Crystal record: Ag8Bi2Sb (C2/m)

Ag8Bi2Sb was modelled from Ag8Sn2Sb (C2/m) by replacing Sn by Bi.

r2SCAN: meta-GGA DFT (VASP), gave the structure
PBEsol: plane-wave DFT (VASP), relaxed for itself
MACE-MPA-0: machine-learned potential, relaxed for itself

Computing times, on virtual CPUs of a shared AMD EPYC server
Method | k-points | One run
r2SCAN (VASP) | 6×6×7 | not given
r2SCAN (GPAW) | 6×6×7 | 8.9 min on 8 CPUs
PBEsol (VASP) | 6×6×7 | not given
MS0 (VASP) | 6×6×7 | not given
MACE-MPA-0 | n/a | under 1 s on 1 CPU
One run is the wall time to compute the 11-atom cell from scratch, at fixed geometry with those k-points, plus any analysis of its bands, orbitals and charges, which differs between methods.

A machine-learned potential finds that this structure, once disturbed, distorts and gains at least 38 meV per atom. The density of states is a broadened average over interpolated bands, and can be 20% or more from the value at the Fermi level itself. The k-mesh alone can make changes of about 3% in the density of states, so its trend here is hardly resolved.

Property | r2SCAN | PBEsol | MACE-MPA-0
Formation energy (eV/atom) | 0.146 | 0.128 | 0.121
Volume per atom (Å³) | 21.75 | 20.69 | 22.42
Density of states within 0.4 eV of E_F (states/eV per atom) | 0.27 | 0.29 | n/a

It has no band gap in r2SCAN.

At 0 K, MACE-MPA-0 finds it unstable, with imaginary vibration at the zone centre (down to 32i cm⁻¹). In r2SCAN it is unstable against its elements.

The crystal is monoclinic (C2/m). Its primitive cell in fractional coordinates:
a, b, c = 7.579, 7.579, 5.648 Å; α, β, γ = 102.18°, 102.18°, 124.27°
Ag 0.7793 0.2207 0
Ag 0.2207 0.7793 0
Ag 0.443 0.443 0.2231
Ag 0.557 0.557 0.7769
Ag 0.1001 0.3227 0.7435
Ag 0.8999 0.6773 0.2565
Ag 0.6773 0.8999 0.2565
Ag 0.3227 0.1001 0.7435
Bi 0.7012 0.2988 0.5
Bi 0.2988 0.7012 0.5
Sb 0 0 0